Relaxed structures: NbWSi2C4

One point defect at a time was put into NbWSi2C4: Si vacancy (site 1 of 2); W vacancy. The perfect cell has 32 atoms. Its lattice was held, and the atoms relaxed.

NbWSi2C4 (P3m1), relaxed in r2SCAN+SOC:
{"group": "P3m1", "cell": {"a": 3.145, "c": 11.061}, "sites": [["C", "1a", 0, 0, 0.748], ["C", "1b", "1/3", "2/3", 0.2427], ["C", "1c", "2/3", "1/3", 0.5221], ["C", "1c", "2/3", "1/3", 0.9718], ["Nb", "1c", "2/3", "1/3", 0.3256], ["Si", "1a", 0, 0, 0.5738], ["Si", "1c", "2/3", "1/3", 0.8009], ["W", "1b", "1/3", "2/3", 0.063]]}

A neutral Si vacancy (site 1 of 2) in NbWSi2C4 (P3m1), 32-atom cell, relaxed in r2SCAN:
{"group": "P3m1", "cell": {"a": 6.292, "c": 11.061}, "sites": [["C", "1a", 0, 0, 0.7589], ["C", "1b", "1/3", "2/3", 0.5224], ["C", "1b", "1/3", "2/3", 0.9747], ["C", "1c", "2/3", "1/3", 0.2357], ["C", "3d", 0.0013, 0.5006, 0.7498], ["C", "3d", 0.1642, 0.3285, 0.2415], ["C", "3d", 0.3319, 0.1659, 0.9733], ["C", "3d", 0.3741, 0.1871, 0.5144], ["Nb", "1b", "1/3", "2/3", 0.321], ["Nb", "3d", 0.3376, 0.1688, 0.3306], ["Si", "1b", "1/3", "2/3", 0.8033], ["Si", "3d", 0.0055, 0.5028, 0.5772], ["Si", "3d", 0.3292, 0.1646, 0.7979], ["W", "1c", "2/3", "1/3", 0.0577], ["W", "3d", 0.1661, 0.3322, 0.0636]]}

A neutral Si vacancy (site 1 of 2) in NbWSi2C4 (P3m1), 32-atom cell, relaxed in PBEsol:
{"group": "P3m1", "cell": {"a": 6.263, "c": 11.044}, "sites": [["C", "1a", 0, 0, 0.7565], ["C", "1b", "1/3", "2/3", 0.5212], ["C", "1b", "1/3", "2/3", 0.9751], ["C", "1c", "2/3", "1/3", 0.236], ["C", "3d", 0.0016, 0.5008, 0.7497], ["C", "3d", 0.1638, 0.3276, 0.2423], ["C", "3d", 0.331, 0.1655, 0.9723], ["C", "3d", 0.3717, 0.1858, 0.5146], ["Nb", "1b", "1/3", "2/3", 0.321], ["Nb", "3d", 0.3378, 0.1689, 0.331], ["Si", "1b", "1/3", "2/3", 0.8038], ["Si", "3d", 0.0064, 0.5032, 0.5771], ["Si", "3d", 0.3299, 0.1649, 0.7974], ["W", "1c", "2/3", "1/3", 0.0581], ["W", "3d", 0.1658, 0.3317, 0.0644]]}

A neutral Si vacancy (site 1 of 2) in NbWSi2C4 (P3m1), 32-atom cell, relaxed in r2SCAN+SOC:
{"group": "P3m1", "cell": {"a": 6.29, "c": 11.061}, "sites": [["C", "1a", 0, 0, 0.7588], ["C", "1b", "1/3", "2/3", 0.5224], ["C", "1b", "1/3", "2/3", 0.9746], ["C", "1c", "2/3", "1/3", 0.236], ["C", "3d", 0.0013, 0.5006, 0.7498], ["C", "3d", 0.1642, 0.3285, 0.2414], ["C", "3d", 0.3317, 0.1659, 0.9733], ["C", "3d", 0.374, 0.187, 0.5144], ["Nb", "1b", "1/3", "2/3", 0.3211], ["Nb", "3d", 0.3375, 0.1687, 0.3307], ["Si", "1b", "1/3", "2/3", 0.8032], ["Si", "3d", 0.0054, 0.5027, 0.5772], ["Si", "3d", 0.3292, 0.1646, 0.798], ["W", "1c", "2/3", "1/3", 0.0581], ["W", "3d", 0.1662, 0.3324, 0.0635]]}

A neutral W vacancy in NbWSi2C4 (P3m1), 32-atom cell, relaxed in r2SCAN:
{"group": "P3m1", "cell": {"a": 6.292, "c": 11.061}, "sites": [["C", "1a", 0, 0, 0.5229], ["C", "1a", 0, 0, 0.9752], ["C", "1b", "1/3", "2/3", 0.2528], ["C", "1c", "2/3", "1/3", 0.7468], ["C", "3d", 0.0001, 0.5, 0.5211], ["C", "3d", 0.167, 0.334, 0.7499], ["C", "3d", 0.3361, 0.168, 0.239], ["C", "3d", 0.5131, 0.0263, 0.9742], ["Nb", "1a", 0, 0, 0.3277], ["Nb", "3d", 0.0057, 0.5029, 0.3224], ["Si", "1a", 0, 0, 0.8016], ["Si", "1c", "2/3", "1/3", 0.5742], ["Si", "3d", 0.1677, 0.3354, 0.5741], ["Si", "3d", 0.5009, 0.0018, 0.8035], ["W", "3d", 0.3404, 0.1702, 0.0582]]}

A neutral W vacancy in NbWSi2C4 (P3m1), 32-atom cell, relaxed in PBEsol:
{"group": "P3m1", "cell": {"a": 6.263, "c": 11.044}, "sites": [["C", "1a", 0, 0, 0.5221], ["C", "1a", 0, 0, 0.9751], ["C", "1b", "1/3", "2/3", 0.2505], ["C", "1c", "2/3", "1/3", 0.7467], ["C", "3d", 0.0002, 0.5001, 0.5203], ["C", "3d", 0.167, 0.334, 0.7495], ["C", "3d", 0.3358, 0.1679, 0.2402], ["C", "3d", 0.5123, 0.0247, 0.9745], ["Nb", "1a", 0, 0, 0.3281], ["Nb", "3d", 0.0058, 0.5029, 0.3228], ["Si", "1a", 0, 0, 0.8015], ["Si", "1c", "2/3", "1/3", 0.5737], ["Si", "3d", 0.1677, 0.3353, 0.5736], ["Si", "3d", 0.5008, 0.0015, 0.8033], ["W", "3d", 0.3401, 0.17, 0.0593]]}

A neutral W vacancy in NbWSi2C4 (P3m1), 32-atom cell, relaxed in r2SCAN+SOC:
{"group": "P3m1", "cell": {"a": 6.29, "c": 11.061}, "sites": [["C", "1a", 0, 0, 0.5228], ["C", "1a", 0, 0, 0.9752], ["C", "1b", "1/3", "2/3", 0.2528], ["C", "1c", "2/3", "1/3", 0.7468], ["C", "3d", 0.0001, 0.5, 0.521], ["C", "3d", 0.167, 0.3339, 0.7499], ["C", "3d", 0.336, 0.168, 0.239], ["C", "3d", 0.5131, 0.0261, 0.9742], ["Nb", "1a", 0, 0, 0.3275], ["Nb", "3d", 0.0057, 0.5028, 0.3224], ["Si", "1a", 0, 0, 0.8017], ["Si", "1c", "2/3", "1/3", 0.5743], ["Si", "3d", 0.1677, 0.3353, 0.5741], ["Si", "3d", 0.5009, 0.0017, 0.8035], ["W", "3d", 0.3405, 0.1703, 0.0582]]}
